Monoclinic Mn2FeAs3 from first principles

The starting structure is that of CrMn2As3 (Pm), with Cr replaced by Fe.

Method
VASP relaxed the atoms and the lattice in PBE, with PBE PAW potentials (Mn_pv, Fe_pv, As), a 520 eV cutoff, Gaussian smearing of 0.1 eV and 5×8×2 k-points along the computed cell's own vectors. The spins are collinear and spin–orbit coupling is left out, so no moment has an orbital part. An atom's moment is the part within a sphere round it, so the atoms' moments needn't add up to the cell's. In a test, such moments on V to Ni lay typically 0.2 to 0.4 μB from measured ordered moments. In a test, a search of spin orders like the one below ended with antiparallel spins for three in four known antiferromagnets, and with parallel ones for seven in eight ferromagnets.

Computing times, on virtual CPUs of a shared Intel Xeon server
Method | k-points | Work | Runs | Total CPU time
PBE (VASP) | 5×8×2 | 1 cell of 24 atoms, relaxed | 4 | 12 h
A total includes any relaxation, mostly from another method's geometry, and further runs for band edges, spin states, other properties or references, whose cells and meshes can differ.

The PBE formation energy is against the pure elements, each relaxed by the same method, and has no fitted corrections. In a test on known compounds, such values lay typically 0.05 eV per atom from measured enthalpies, and over 0.18 in one case of ten. It doesn't show whether the crystal is stable against other compounds.

Structure
The crystal is monoclinic, Pm (No. 6), with a = 5.387 Å, b = 3.468 Å, c = 18.021 Å, β = 90.2°. These and the sites are of the conventional cell, and the computed one has 24 atoms.

Element | Site | Position | Spin moment in PBE (μB)
Mn | 1b | 0.0075, 1/2, 0.3980 | 1.80
Mn | 1b | 0.0092, 1/2, 0.0641 | 1.82
Mn | 1a | 0.4997, 0, 0.8977 | 2.15
Mn | 1a | 0.4972, 0, 0.5683 | 2.19
Mn | 1a | 0.4976, 0, 0.2320 | 2.14
Mn | 1a | 0.0002, 0, 0.9344 | 1.95
Mn | 1a | 0.9967, 0, 0.6013 | 2.22
Mn | 1a | 0.9980, 0, 0.2685 | 1.91
Fe | 1b | 0.5044, 1/2, 0.7686 | 0.14
Fe | 1b | 0.5017, 1/2, 0.4345 | 0.00
Fe | 1b | 0.5028, 1/2, 0.1008 | 0.15
Fe | 1b | 0.0044, 1/2, 0.7331 | 0.03
As | 1b | 0.6974, 1/2, 0.9730 | −0.10
As | 1b | 0.6943, 1/2, 0.6437 | −0.08
As | 1b | 0.6962, 1/2, 0.3071 | −0.10
As | 1b | 0.1936, 1/2, 0.8582 | −0.08
As | 1b | 0.1971, 1/2, 0.5261 | −0.10
As | 1b | 0.1953, 1/2, 0.1923 | −0.10
As | 1a | 0.2978, 0, 0.6992 | −0.06
As | 1a | 0.3095, 0, 0.3624 | −0.09
As | 1a | 0.3121, 0, 0.0281 | −0.09
As | 1a | 0.8017, 0, 0.8020 | −0.06
As | 1a | 0.7912, 0, 0.4704 | −0.09
As | 1a | 0.7946, 0, 0.1363 | −0.09

Results
Net spin moment of the 24-atom cell: PBE gives 15.28 μB
Formation energy: PBE gives −0.235 eV/atom
Volume: PBE gives 14.03 Å³ per atom

In PBE the state given has parallel spins, and no gap or one of under 0.1 eV. Its spins started with sizes of 4 μB on Mn and 3 μB on Fe. The crystal was first relaxed from a start with parallel spins, and two other patterns of signs were then tried at that geometry. The first state is the one given. The nearest other had antiparallel spins that don't cancel, with a net moment of 7.17 μB for this cell, and lay within 1 meV per atom of Mn of it, above or below. So small a difference leaves the true order open. The relaxation kept the symmetry of the atoms and their starting spins. Any distortions of under 0.02 Å were then averaged out.